Relaxed structures: Pb4S3Te

One point defect at a time was put into Pb4S3Te: S vacancy (6-fold site); S vacancy (4-fold site); H interstitial. The perfect cell has 32 atoms. Its lattice was held, and the atoms relaxed.

Pb4S3Te (Cm), relaxed in r2SCAN+rVV10:
{"group": "Cm", "cell": {"a": 8.787, "b": 8.636, "c": 7.46, "beta": 125.26}, "sites": [["Pb", "2a", 0.0911, 0, 0.2244], ["Pb", "2a", 0.116, 0.5, 0.2757], ["Pb", "4b", 0.1115, 0.236, 0.7336], ["S", "2a", 0.3897, 0.5, 0.7514], ["S", "4b", 0.3937, 0.2527, 0.2626], ["Te", "2a", 0.3929, 0, 0.756]]}

Pb4S3Te (Cm), relaxed in rVV10:
{"group": "Cm", "cell": {"a": 8.896, "b": 8.771, "c": 7.576, "beta": 125.5}, "sites": [["Pb", "2a", 0.3838, 0, 0.7244], ["Pb", "2a", 0.4086, 0.5, 0.7759], ["Pb", "4b", 0.3856, 0.2635, 0.2617], ["S", "2a", 0.1101, 0, 0.2476], ["S", "4b", 0.1099, 0.2486, 0.7423], ["Te", "2a", 0.1063, 0.5, 0.2441]]}

A neutral S vacancy (6-fold site) in Pb4S3Te (Cm), 32-atom cell, relaxed in r2SCAN+rVV10:
31
Lattice="8.6642 0 -1.4611 -3.2333 8.6365 6.7231 -3.2333 -8.6365 6.7231" pbc="T T T"
Pb 6.807 -2.037 0.436
Pb 6.868 2.026 0.454
Te 4.455 0.044 0.763
Pb 2.47 -2.246 1.249
S 0.122 -0.042 1.531
Pb 2.735 2.378 1.681
Pb 5.2 -4.463 3.553
Pb 5.06 4.059 3.593
Pb 5.362 0.107 3.832
S 3.091 -6.334 4.027
S 2.797 -2.238 4.099
Pb 0.799 -0.231 4.353
Pb 1.011 -4.382 4.619
Pb 0.84 4.582 4.609
S -1.267 -2.002 4.805
S -1.491 2.145 4.796
Pb 3.61 2.022 7.12
Pb 3.652 -2.089 7.19
S 1.284 -4.312 7.526
Te 1.287 -0.03 7.519
S 1.203 4.348 7.475
Pb -0.739 -2.253 7.916
Pb -0.709 2.277 7.895
Te -3.006 -4.377 8.172
S -3.058 -0.027 8.217
Te -3.083 4.314 8.231
Pb 2.161 0.007 10.605
S -0.418 -2.149 10.815
Pb -2.362 -0.02 11.026
S -4.763 2.104 11.333
S -4.403 -1.989 11.491

A neutral S vacancy (6-fold site) in Pb4S3Te (Cm), 32-atom cell, relaxed in rVV10:
31
Lattice="8.7677 0 -1.5076 -3.2909 8.7705 6.8245 -3.2909 -8.7705 6.8245" pbc="T T T"
Pb 6.853 -2.074 0.348
Pb 6.943 2.066 0.383
Te 4.509 0.067 0.761
Pb 2.523 -2.281 1.21
S 0.162 -0.023 1.55
Pb 2.694 2.405 1.645
Pb 5.25 -4.526 3.595
Pb 5.12 4.183 3.63
Pb 5.383 0.066 3.888
S 3.052 -6.471 4.135
S 2.856 -2.234 4.169
Pb 0.768 -0.244 4.408
Pb 1.004 -4.47 4.687
Pb 0.896 4.566 4.657
S -1.375 -2.08 4.924
S -1.504 2.193 4.913
Pb 3.635 -2.113 7.241
Pb 3.633 2.094 7.241
S 1.287 -4.364 7.615
Te 1.284 0.007 7.62
S 1.245 4.401 7.574
Pb -0.784 2.297 7.937
Pb -0.773 -2.269 7.953
Te -3.075 -4.41 8.312
S -3.1 -0.012 8.337
Te -3.135 4.416 8.347
Pb 2.178 -0.015 10.753
S -0.399 -2.195 10.994
Pb -2.419 -0.043 11.188
S -4.79 2.163 11.564
S -4.553 -2.076 11.704

A neutral S vacancy (4-fold site) in Pb4S3Te (Cm), 32-atom cell, relaxed in r2SCAN+rVV10:
31
Lattice="8.6642 0 -1.4611 -3.2333 8.6365 6.7231 -3.2333 -8.6365 6.7231" pbc="T T T"
Pb 7.061 -1.78 0.592
Pb 7.061 1.78 0.592
Te 4.529 0 0.704
Pb 2.52 -2.29 1.267
Pb 2.52 2.29 1.267
Pb 5.318 -4.341 3.551
Pb 5.318 4.341 3.551
Pb 5.28 0 3.902
S 2.839 -2.177 4.067
S 2.839 2.177 4.067
Pb 0.814 0 4.27
Pb 1.059 -4.36 4.616
Pb 1.059 4.36 4.616
S -1.458 -2.087 4.807
S -1.458 2.087 4.807
Pb 3.571 -2.074 7.172
Pb 3.571 2.074 7.172
S 1.17 -4.29 7.513
S 1.17 4.29 7.513
Te 1.281 0 7.622
Pb -0.777 -2.275 7.95
Pb -0.777 2.275 7.95
Te -3.114 -4.373 8.202
S -3.153 0 8.216
Te -3.114 4.373 8.202
Pb 2.178 0 10.586
S -0.34 -2.187 10.763
S -0.34 2.187 10.763
Pb -2.215 0 11.002
S -4.701 -2.141 11.478
S -4.701 2.141 11.478

A neutral S vacancy (4-fold site) in Pb4S3Te (Cm), 32-atom cell, relaxed in rVV10:
31
Lattice="8.7677 0 -1.5076 -3.2909 8.7705 6.8245 -3.2909 -8.7705 6.8245" pbc="T T T"
Pb 7.106 -1.83 0.512
Pb 7.106 1.83 0.512
Te 4.554 0 0.715
Pb 2.531 -2.327 1.237
Pb 2.531 2.327 1.237
Pb 5.384 -4.379 3.586
Pb 5.384 4.379 3.586
Pb 5.35 0 3.944
S 2.875 -2.199 4.135
S 2.875 2.199 4.135
Pb 0.867 0 4.312
Pb 1.057 -4.423 4.688
Pb 1.057 4.423 4.688
S -1.467 -2.134 4.881
S -1.467 2.134 4.881
Pb 3.58 -2.114 7.267
Pb 3.58 2.114 7.267
S 1.18 -4.335 7.599
Te 1.254 0 7.635
S 1.18 4.335 7.599
Pb -0.817 -2.297 8.057
Pb -0.817 2.297 8.057
Te -3.185 -4.438 8.319
S -3.197 0 8.339
Te -3.185 4.438 8.319
Pb 2.108 0 10.74
S -0.361 -2.188 10.956
S -0.361 2.188 10.956
Pb -2.31 0 11.175
S -4.786 -2.181 11.702
S -4.786 2.181 11.702

A neutral H interstitial in Pb4S3Te (Cm), 32-atom cell, relaxed in r2SCAN+rVV10:
33
Lattice="8.6642 0 -1.4611 -3.2333 8.6365 6.7231 -3.2333 -8.6365 6.7231" pbc="T T T"
Pb 6.782 -2.091 0.41
Pb 6.84 2.005 0.56
Te 4.501 -0.03 0.765
Pb 2.489 -2.295 1.242
S 0.171 -0.037 1.57
Pb 5.252 -4.385 3.583
Pb 5.19 4.308 3.617
Pb 5.14 0.074 3.939
S 2.956 2.14 4.128
S 2.796 -2.124 4.175
S 2.84 6.416 4.167
Pb 0.942 0.058 4.365
H 2.297 -5.72 4.481
Pb 0.977 4.311 4.644
Pb 0.584 -3.952 4.738
S -1.487 -2.175 4.871
S -1.532 2.133 4.855
S -1.342 6.415 4.866
Pb 3.51 -2.147 7.108
Pb 3.549 2.065 7.201
S 1.22 -4.29 7.55
S 1.247 4.266 7.5
Te 1.288 -0.03 7.574
Pb -0.817 2.19 7.759
Pb -0.746 -6.387 7.883
Pb -0.84 -2.2 7.997
Te -3.065 -4.361 8.216
S -3.109 -0.034 8.238
Te -3.043 4.289 8.284
Pb 2.294 -0.128 10.67
S -0.18 1.897 10.725
Pb -2.424 -0.161 11.055
S -4.68 2.144 11.601

A neutral H interstitial in Pb4S3Te (Cm), 32-atom cell, relaxed in rVV10:
33
Lattice="8.7677 0 -1.5076 -3.2909 8.7705 6.8245 -3.2909 -8.7705 6.8245" pbc="T T T"
Pb 6.852 -2.133 0.367
Pb 6.894 2.058 0.527
Te 4.558 -0.035 0.776
Pb 2.505 -2.327 1.236
S 0.187 -0.038 1.576
Pb 5.277 -4.427 3.622
Pb 5.222 4.374 3.655
Pb 5.181 0.061 3.984
S 2.856 -2.181 4.228
S 2.961 2.174 4.197
S 2.896 6.527 4.221
Pb 0.914 0.051 4.414
H 2.307 -5.754 4.47
Pb 0.964 4.371 4.708
Pb 0.551 -4.034 4.814
S -1.521 2.162 4.938
S -1.446 -6.591 4.96
S -1.533 -2.191 4.963
S -1.385 6.513 4.958
Pb 3.515 -2.204 7.18
Pb 3.551 2.113 7.273
S 1.251 -4.381 7.641
S 1.264 4.326 7.604
Te 1.285 -0.036 7.666
Pb -0.86 2.202 7.866
Pb -0.795 -6.509 7.974
Pb -0.889 -2.214 8.097
Te -3.118 -4.432 8.347
S -3.134 -0.04 8.365
Te -3.095 4.349 8.417
Pb 2.27 -0.138 10.8
S -0.224 1.945 10.917
Pb -2.502 -0.136 11.222
